Relaxed structures: NbSe2

Sheets with different numbers of (0001) layers were taken from layered NbSe2, stacked as in the bulk. Each sheet stands free in vacuum, and its atoms and in-plane lattice relaxed.

A sheet of NbSe2 (R3m), 1 layer, relaxed in PBE+D3(BJ) (VASP):
3
Lattice="3.434 0 0 -1.717 2.974 0 0 0 16.3634" pbc="T T F"
Se 0 1.983 6.499
Nb 1.717 0.991 8.183
Se 0 1.983 9.868

A sheet of NbSe2 (R3m), 2 layers, relaxed in PBE+D3(BJ) (VASP):
6
Lattice="3.4268 0 0 -1.7134 2.9677 0 0 0 22.5637" pbc="T T F"
Se 0 1.978 6.472
Nb 1.713 0.989 8.166
Se 0 1.978 9.842
Se 0 0 12.725
Nb 0 1.978 14.404
Se 0 0 16.093

A sheet of NbSe2 (R3m), 3 layers, relaxed in PBE+D3(BJ) (VASP):
9
Lattice="3.4243 0 0 -1.7122 2.9656 0 0 0 28.7641" pbc="T T F"
Se 0 1.977 6.454
Nb 1.712 0.989 8.152
Se 0 1.977 9.828
Se 0 0 12.7
Nb 0 1.977 14.386
Se 0 0 16.063
Se 1.712 0.989 18.941
Nb 0 0 20.619
Se 1.712 0.989 22.311

A sheet of NbSe2 (R3m), 4 layers, relaxed in PBE+D3(BJ) (VASP):
12
Lattice="3.423 0 0 -1.7115 2.9644 0 0 0 34.9645" pbc="T T F"
Se 0 1.976 6.439
Nb 1.712 0.988 8.14
Se 0 1.976 9.816
Se 0 0 12.686
Nb 0 1.976 14.374
Se 0 0 16.05
Se 1.712 0.988 18.913
Nb 0 0 20.599
Se 1.712 0.988 22.277
Se 0 1.976 25.154
Nb 1.712 0.988 26.833
Se 0 1.976 28.526
